Relaxed structures: AlN

In AlN, a fraction x of the Al atoms was replaced by In. Every composition used one cell of 12 atoms with 6 of these sites, and the atoms and the lattice relaxed.

Al5InN6 (P31m), relaxed in PBEsol:
{"group": "P31m", "cell": {"a": 5.505, "c": 5.11}, "sites": [["Al", "2b", "1/3", "2/3", 0.5029], ["Al", "3c", 0, 0.6576, 0.0016], ["In", "1a", 0, 0, 0.5063], ["N", "1a", 0, 0, 0.0804], ["N", "2b", "1/3", "2/3", 0.1287], ["N", "3c", 0, 0.6319, 0.6317]]}

AlIn2N3 (Cmc21), relaxed in PBEsol:
{"group": "Cmc2_1", "cell": {"a": 10.187, "b": 5.863, "c": 5.445}, "sites": [["Al", "4a", 0, 0.3407, 0.9981], ["In", "8b", 0.162, 0.1735, 0.4961], ["N", "4a", 0, 0.3672, 0.3473], ["N", "8b", 0.1516, 0.1811, 0.8937]]}

AlIn5N6 (P31m), relaxed in PBEsol:
{"group": "P31m", "cell": {"a": 5.994, "c": 5.592}, "sites": [["Al", "1a", 0, 0, 0.9988], ["In", "2b", "1/3", "2/3", 0.9966], ["In", "3c", 0, 0.3235, 0.4987], ["N", "1a", 0, 0, 0.3377], ["N", "2b", "1/3", "2/3", 0.3822], ["N", "3c", 0, 0.3025, 0.8866]]}
